Relaxed structures: CoCu2

Films of CoCu2 with (110) faces were cut to different thicknesses. Each has the bulk's composition, and bare surfaces. Indices refer to the conventional cell of the ordered crystal (C2/m). On the cubic axes of the simpler crystal in which Co and Cu aren't told apart, (110) is of the type {210}. The in-plane lattice was held at the bulk's, and all atoms relaxed.

CoCu2 (C2/m), spin-polarized, relaxed in PBEsol:
{"group": "C2/m", "cell": {"a": 8.359, "b": 2.478, "c": 7.089, "beta": 115.7}, "sites": [["Co", "4i", 0.1714, 0.5, 0.3425], ["Cu", "2a", 0, 0, 0], ["Cu", "2c", 0, 0, 0.5], ["Cu", "4i", 0.1667, 0.5, 0.8318]]}

The (110) surface of CoCu2 (C2/m), 4.7 Å film, spin-polarized, relaxed in PBEsol:
12
Lattice="4.3591 0.0001 0 -1.4115 6.4472 0 0 0 16.9227" pbc="T T F"
Cu 1.542 1.33 6.623
Co 2.854 4.431 6.725
Cu 3.725 0.365 7.277
Cu 0.703 3.492 7.25
Cu 0.14 5.782 7.954
Co 2.93 2.598 8.082
Co 2.265 4.816 8.841
Cu 0.695 1.631 8.968
Cu 2.881 0.6 9.646
Cu 0.132 3.921 9.673
Co 2.34 2.982 10.198
Cu -0.707 6.084 10.3

The (110) surface of CoCu2 (C2/m), 7.1 Å film, spin-polarized, relaxed in PBEsol:
18
Lattice="4.3591 0.0001 0 -1.4115 6.4472 0 0 0 19.2763" pbc="T T F"
Cu 1.558 1.325 6.594
Co 2.853 4.427 6.734
Cu 0.699 3.501 7.244
Cu 3.714 0.353 7.289
Cu 0.124 5.786 7.979
Co 2.915 2.617 8.088
Cu 0.752 1.619 8.88
Co 2.246 4.801 8.873
Cu 2.951 0.644 9.638
Cu 0.066 3.868 9.638
Co 2.244 2.934 10.403
Cu -0.621 6.116 10.397
Co 1.575 5.118 11.188
Cu 0.007 1.949 11.297
Cu 2.187 0.935 11.988
Cu -0.568 4.234 12.033
Co 1.637 3.308 12.542
Cu 2.932 6.41 12.683

The (110) surface of CoCu2 (C2/m), 9.4 Å film, spin-polarized, relaxed in PBEsol:
24
Lattice="4.3591 0.0001 0 -1.4115 6.4472 0 0 0 21.6299" pbc="T T F"
Cu 1.56 1.326 6.587
Co 2.849 4.415 6.734
Cu 0.694 3.496 7.241
Cu 3.713 0.353 7.289
Cu 0.122 5.787 7.974
Co 2.908 2.616 8.099
Cu 0.757 1.613 8.87
Co 2.248 4.805 8.865
Cu 2.945 0.63 9.65
Cu 0.065 3.88 9.631
Co 2.235 2.963 10.403
Cu -0.637 6.108 10.413
Cu 0.064 1.949 11.217
Co 1.551 5.094 11.227
Cu 2.253 0.98 11.98
Cu -0.638 4.177 11.999
Co 1.538 3.252 12.765
Cu -1.33 6.444 12.76
Co 0.878 5.441 13.531
Cu 3.664 2.27 13.656
Cu 1.484 1.257 14.341
Cu 3.092 4.561 14.389
Co 0.937 3.642 14.896
Cu 3.638 0.283 15.043
